Relaxed structures: Y2CoZn

One point defect at a time was put into Y2CoZn: Zn vacancy; Co-on-Zn antisite; Y-on-Zn antisite. The perfect cell has 32 atoms. Its lattice was held, and the atoms relaxed.

Y2CoZn (P4/mmm), spin-polarized, relaxed in r2SCAN:
{"group": "P4/mmm", "cell": {"a": 3.467, "c": 7.074}, "sites": [["Co", "1c", 0.5, 0.5, 0], ["Y", "2g", 0, 0, 0.2331], ["Zn", "1d", 0.5, 0.5, 0.5]]}

A neutral Zn vacancy in Y2CoZn (P4/mmm), 32-atom cell, spin-polarized, relaxed in r2SCAN:
{"group": "I4/mmm", "cell": {"a": 9.806, "c": 14.147}, "sites": [["Co", "4d", 0, 0.5, 0.25], ["Co", "4e", 0, 0, 0.2514], ["Co", "8f", 0.25, 0.25, 0.25], ["Y", "16n", 0, 0.2484, 0.1327], ["Y", "16n", 0, 0.2505, 0.3658], ["Zn", "2b", 0, 0, 0.5], ["Zn", "4c", 0, 0.5, 0], ["Zn", "8h", 0.2455, 0.2455, 0.5]]}

A neutral Zn vacancy in Y2CoZn (P4/mmm), 32-atom cell, spin-polarized, relaxed in PBEsol:
{"group": "I4/mmm", "cell": {"a": 9.534, "c": 14.02}, "sites": [["Co", "4d", 0, 0.5, 0.25], ["Co", "4e", 0, 0, 0.251], ["Co", "8f", 0.25, 0.25, 0.25], ["Y", "16n", 0, 0.2466, 0.1328], ["Y", "16n", 0, 0.2512, 0.3638], ["Zn", "2b", 0, 0, 0.5], ["Zn", "4c", 0, 0.5, 0], ["Zn", "8h", 0.2444, 0.2444, 0.5]]}

A neutral Co-on-Zn antisite in Y2CoZn (P4/mmm), 32-atom cell, spin-polarized, relaxed in r2SCAN:
{"group": "I4/mmm", "cell": {"a": 9.806, "c": 14.147}, "sites": [["Co", "2a", 0, 0, 0], ["Co", "4d", 0, 0.5, 0.25], ["Co", "4e", 0, 0, 0.2506], ["Co", "8f", 0.25, 0.25, 0.25], ["Y", "16n", 0, 0.2451, 0.1302], ["Y", "16n", 0, 0.2508, 0.3652], ["Zn", "2b", 0, 0, 0.5], ["Zn", "4c", 0, 0.5, 0], ["Zn", "8h", 0.2496, 0.2496, 0.5]]}

A neutral Co-on-Zn antisite in Y2CoZn (P4/mmm), 32-atom cell, spin-polarized, relaxed in PBEsol:
{"group": "I4/mmm", "cell": {"a": 9.534, "c": 14.02}, "sites": [["Co", "2a", 0, 0, 0], ["Co", "4d", 0, 0.5, 0.25], ["Co", "4e", 0, 0, 0.249], ["Co", "8f", 0.25, 0.25, 0.25], ["Y", "16n", 0, 0.2443, 0.1295], ["Y", "16n", 0, 0.252, 0.3623], ["Zn", "2b", 0, 0, 0.5], ["Zn", "4c", 0, 0.5, 0], ["Zn", "8h", 0.2456, 0.2456, 0.5]]}

A neutral Y-on-Zn antisite in Y2CoZn (P4/mmm), 32-atom cell, spin-polarized, relaxed in r2SCAN:
{"group": "I4/mmm", "cell": {"a": 9.806, "c": 14.147}, "sites": [["Co", "4d", 0, 0.5, 0.25], ["Co", "4e", 0, 0, 0.2438], ["Co", "8f", 0.25, 0.25, 0.25], ["Y", "2a", 0, 0, 0], ["Y", "16n", 0, 0.2465, 0.3698], ["Y", "16n", 0, 0.2593, 0.1406], ["Zn", "2b", 0, 0, 0.5], ["Zn", "4c", 0, 0.5, 0], ["Zn", "8h", 0.2402, 0.2402, 0]]}

A neutral Y-on-Zn antisite in Y2CoZn (P4/mmm), 32-atom cell, spin-polarized, relaxed in PBEsol:
{"group": "I4/mmm", "cell": {"a": 9.534, "c": 14.02}, "sites": [["Co", "4d", 0, 0.5, 0.25], ["Co", "4e", 0, 0, 0.2441], ["Co", "8f", 0.25, 0.25, 0.25], ["Y", "2a", 0, 0, 0], ["Y", "16n", 0, 0.2467, 0.3685], ["Y", "16n", 0, 0.2589, 0.1418], ["Zn", "2b", 0, 0, 0.5], ["Zn", "4c", 0, 0.5, 0], ["Zn", "8h", 0.2412, 0.2412, 0]]}
